Hexagonal MoNiAs from first principles

The starting structure is a calculated one from the Alexandria database (agm002167893).

Structure relaxed by r2SCAN in our DFT code. Also run on that structure: the hybrid HSE06 (our DFT code). Relaxed separately: PBEsol (our DFT code) and the machine-learned potential PET-OMat-S.

Computing times, on virtual CPUs of a shared AMD EPYC server
Method | k-points | One run
r2SCAN (our DFT code) | 6×6×8 | 69 s on 1 CPU
r2SCAN (VASP) | 6×6×8 | not given
PBEsol (our DFT code) | 6×6×8 | 46 s on 1 CPU
r2SCAN+rVV10 (our DFT code) | 6×6×8 | 43 s on 1 CPU
HSE06 (our DFT code) | 6×6×8 | 1.8 min on 6 CPUs
PET-OMat-S | n/a | under 1 s on 1 CPU
PBEsol+DMFT (w2dynamics) | 8×6×6 | not given
One run is the wall time to compute the 9-atom cell from scratch, at fixed geometry with those k-points, plus any analysis of its bands, orbitals and charges, which differs between methods. DMFT's k-points and times are for primitive cells, which can have fewer atoms, and one run covers its bands and all the iterations of its loop.

The properties listed below are for a state with no moment on Ni. HSE06 tends to make a metal's bands too wide and its moments too large, so a GGA is often nearer to measurement. The density of states is a broadened average over interpolated bands, and can be 20% or more from the value at the Fermi level itself.

The crystal is hexagonal (P-62m). Its primitive cell in POSCAR format:
MoNiAs
1.0
2.9883 5.1759 0
-5.9766 0 0
0 0 3.8866
Ni As Mo
3 3 3
Direct
0 0.2469 0.5
0.2469 0 0.5
0.7531 0.7531 0.5
0 0 0
0.6667 0.3333 0.5
0.3333 0.6667 0.5
0 0.5805 0
0.5805 0 0
0.4195 0.4195 0

At 0 K, PBEsol finds no imaginary vibration at the zone centre.

Property | r2SCAN | HSE06 | PBEsol | PET-OMat-S
Formation energy (eV/atom) | −0.210 | n/a | −0.272 | −0.178
Volume per atom (Å³) | 13.36 | n/a | 13.16 | 13.67
Bulk modulus (GPa) | n/a | n/a | 232 | 194
Density of states at E_F (states/eV per atom) | 0.78 | 0.64 | 0.80 | n/a
Shear modulus (GPa) | n/a | n/a | 89 | 73
Debye temperature from elasticity (K) | n/a | n/a | 428 | 391
Highest phonon at Γ (cm⁻¹) | n/a | n/a | 303 | 284

It has no band gap in r2SCAN, and the states at the Fermi level are mainly Mo d and Ni d. It has none in HSE06 either. Dynamical mean-field theory (PBEsol+DMFT in w2dynamics; U = 3.2 eV and J = 0.53 eV on Mo d; U = 8.5 eV and J = 0.93 eV on Ni d; a static U of 2 eV on As p) describes the paramagnet at 600 K. Such results depend on U and J, and some true Mott insulators stay metals. The paramagnet is a Fermi liquid. It has a mass enhancement of 1.2 and no large unscreened d moment.